Crystal record: PbSn3Se3S (Amm2)

This crystal was built from PbSn3Se4 (Cmmm) by replacing 25% of the Se by S in an ordered pattern.

We optimised the atoms and lattice with plane-wave r2SCAN in our DFT code, keeping the symmetry. For comparison we relaxed it with PBEsol (our DFT code), the machine-learned potential PET-OMat-S and LAK (VASP).

Computing times, on virtual CPUs of a shared AMD EPYC server
Method | k-points | One run
r2SCAN (our DFT code) | 4×4×6 | 62 s on 1 CPU
PBEsol (our DFT code) | 4×4×6 | 38 s on 1 CPU
LAK (VASP) | 4×4×6 | not given
HSE06 (PySCF) | 2×2×4 | not given
PET-OMat-S | n/a | under 1 s on 1 CPU
One run is the wall time to compute the 8-atom cell from scratch, at fixed geometry with those k-points, plus any analysis of its bands, orbitals and charges, which differs between methods.

Spin-orbit coupling is left out of the properties listed below, though the crystal holds Pb. The formation energy's elemental references include the S8 molecule.

data_PbSn3Se3S
_symmetry_space_group_name_H-M 'Amm2'
_symmetry_Int_Tables_number 38
_cell_length_a 4.227
_cell_length_b 12.027
_cell_length_c 8.669
_cell_angle_alpha 90
_cell_angle_beta 90
_cell_angle_gamma 90
loop_
_atom_site_label
_atom_site_fract_x
_atom_site_fract_y
_atom_site_fract_z
S1 0.5 0 0.2447
Se1 0.5 0 0.7364
Se2 0 0.2474 0.4817
Sn1 0 0 0.5109
Sn2 0.5 0.2443 0.2617
Pb1 0 0 0.0213

Pb has 2 S at 2.87 and 4 Se at 3.06 to 3.25 Å.

Method | Band gap (eV) | Formation energy (eV/atom) | Volume per atom (Å³) | Harmonic-mean electron mass (m_e)
r2SCAN | 0.00 | −0.475 | 27.55 | n/a
PBEsol | 0.00 | −0.473 | 26.10 | n/a
PET-OMat-S | n/a | −0.462 | 27.79 | n/a
LAK | 0.63 | −0.461 | 30.92 | 0.219

It has no band gap in r2SCAN.

The polar vibrations of monochalcogenides of Ge, Sn or Pb are sensitive to the pseudopotential, the basis and, with a narrow gap or none, the k-mesh. Under one functional, two programs can differ on them by tens of cm⁻¹, and even on whether the cell is stable, so a difference between methods needn't come from the functional. At 0 K, r2SCAN finds it unstable, with imaginary vibration at the zone centre (down to 83i cm⁻¹), though SOGGA11 in the program VASP finds no imaginary vibration at the zone centre.